Relaxed structures: Ti3V3C5N

In Ti3V3C5N, one C atom in 20 (site 3 of 3) was replaced by O or P. All runs used one cell of 48 atoms, in which the atoms and the lattice relaxed.

Ti3V3C5N (P4/mmm), spin-polarized, relaxed in PBEsol:
{"group": "P4/mmm", "cell": {"a": 2.971, "c": 12.527}, "sites": [["C", "1a", 0, 0, 0], ["C", "2g", 0, 0, 0.3344], ["C", "2h", 0.5, 0.5, 0.1675], ["N", "1d", 0.5, 0.5, 0.5], ["Ti", "1c", 0.5, 0.5, 0], ["Ti", "2h", 0.5, 0.5, 0.3354], ["V", "1b", 0, 0, 0.5], ["V", "2g", 0, 0, 0.167]]}

O substituting for C (site 3 of 3) in Ti3V3C5N (P4/mmm), 1 in 20, spin-polarized, relaxed in r2SCAN (doubtful):
{"group": "I4mm", "cell": {"a": 5.99, "c": 25.338}, "sites": [["C", "2a", 0, 0, 0.3351], ["C", "2a", 0, 0, 0.5], ["C", "2a", 0, 0, 0.667], ["C", "2a", 0, 0, 0.8329], ["C", "2a", 0, 0, 0.9999], ["C", "4b", 0, 0.5, 0.167], ["C", "4b", 0, 0.5, 0.3331], ["C", "4b", 0, 0.5, 0.4995], ["C", "8c", 0.2478, 0.2478, 0.0836], ["C", "8c", 0.2496, 0.2496, 0.9164], ["N", "8c", 0.2454, 0.2454, 0.2499], ["O", "2a", 0, 0, 0.1686], ["Ti", "8c", 0.2459, 0.2459, 0.6674], ["Ti", "8c", 0.2479, 0.2479, 0.4997], ["Ti", "8c", 0.2492, 0.2492, 0.8327], ["V", "2a", 0, 0, 0.0768], ["V", "2a", 0, 0, 0.2547], ["V", "2a", 0, 0, 0.4163], ["V", "2a", 0, 0, 0.5831], ["V", "2a", 0, 0, 0.7502], ["V", "2a", 0, 0, 0.9177], ["V", "4b", 0, 0.5, 0.0834], ["V", "4b", 0, 0.5, 0.2495], ["V", "4b", 0, 0.5, 0.417]]}

O substituting for C (site 3 of 3) in Ti3V3C5N (P4/mmm), 1 in 20, spin-polarized, relaxed in PBEsol:
{"group": "I4mm", "cell": {"a": 5.934, "c": 25.13}, "sites": [["C", "2a", 0, 0, 0.3339], ["C", "2a", 0, 0, 0.5003], ["C", "2a", 0, 0, 0.6669], ["C", "2a", 0, 0, 0.8324], ["C", "2a", 0, 0, 0.9999], ["C", "4b", 0, 0.5, 0.1669], ["C", "4b", 0, 0.5, 0.3332], ["C", "4b", 0, 0.5, 0.4995], ["C", "8c", 0.2478, 0.2478, 0.0836], ["C", "8c", 0.2495, 0.2495, 0.9162], ["N", "8c", 0.247, 0.247, 0.25], ["O", "2a", 0, 0, 0.1687], ["Ti", "8c", 0.2462, 0.2462, 0.6676], ["Ti", "8c", 0.2479, 0.2479, 0.4996], ["Ti", "8c", 0.2485, 0.2485, 0.8325], ["V", "2a", 0, 0, 0.0775], ["V", "2a", 0, 0, 0.2567], ["V", "2a", 0, 0, 0.4154], ["V", "2a", 0, 0, 0.5841], ["V", "2a", 0, 0, 0.7493], ["V", "2a", 0, 0, 0.917], ["V", "4b", 0, 0.5, 0.0837], ["V", "4b", 0, 0.5, 0.2497], ["V", "4b", 0, 0.5, 0.4165]]}

P substituting for C (site 3 of 3) in Ti3V3C5N (P4/mmm), 1 in 20, spin-polarized, relaxed in r2SCAN (doubtful):
{"group": "I4mm", "cell": {"a": 6.048, "c": 25.431}, "sites": [["C", "2a", 0, 0, 0.3361], ["C", "2a", 0, 0, 0.4995], ["C", "2a", 0, 0, 0.6672], ["C", "2a", 0, 0, 0.8337], ["C", "2a", 0, 0, 0.9979], ["C", "4b", 0, 0.5, 0.1673], ["C", "4b", 0, 0.5, 0.3334], ["C", "4b", 0, 0.5, 0.4994], ["C", "8c", 0.2498, 0.2498, 0.9164], ["C", "8c", 0.2499, 0.2499, 0.0826], ["N", "8c", 0.2473, 0.2473, 0.2512], ["P", "2a", 0, 0, 0.1656], ["Ti", "8c", 0.2368, 0.2368, 0.6676], ["Ti", "8c", 0.2484, 0.2484, 0.4991], ["Ti", "8c", 0.2493, 0.2493, 0.8333], ["V", "2a", 0, 0, 0.0755], ["V", "2a", 0, 0, 0.2567], ["V", "2a", 0, 0, 0.4167], ["V", "2a", 0, 0, 0.5817], ["V", "2a", 0, 0, 0.752], ["V", "2a", 0, 0, 0.917], ["V", "4b", 0, 0.5, 0.0813], ["V", "4b", 0, 0.5, 0.2512], ["V", "4b", 0, 0.5, 0.4171]]}

P substituting for C (site 3 of 3) in Ti3V3C5N (P4/mmm), 1 in 20, spin-polarized, relaxed in PBEsol:
{"group": "I4mm", "cell": {"a": 5.99, "c": 25.213}, "sites": [["C", "2a", 0, 0, 0.3352], ["C", "2a", 0, 0, 0.4999], ["C", "2a", 0, 0, 0.6668], ["C", "2a", 0, 0, 0.833], ["C", "2a", 0, 0, 0.9979], ["C", "4b", 0, 0.5, 0.1673], ["C", "4b", 0, 0.5, 0.3334], ["C", "4b", 0, 0.5, 0.4994], ["C", "8c", 0.2494, 0.2494, 0.0829], ["C", "8c", 0.2496, 0.2496, 0.9163], ["N", "8c", 0.2493, 0.2493, 0.251], ["P", "2a", 0, 0, 0.1662], ["Ti", "8c", 0.2364, 0.2364, 0.668], ["Ti", "8c", 0.2484, 0.2484, 0.4992], ["Ti", "8c", 0.2489, 0.2489, 0.833], ["V", "2a", 0, 0, 0.0758], ["V", "2a", 0, 0, 0.2576], ["V", "2a", 0, 0, 0.4164], ["V", "2a", 0, 0, 0.5826], ["V", "2a", 0, 0, 0.7509], ["V", "2a", 0, 0, 0.9163], ["V", "4b", 0, 0.5, 0.0822], ["V", "4b", 0, 0.5, 0.2512], ["V", "4b", 0, 0.5, 0.4164]]}
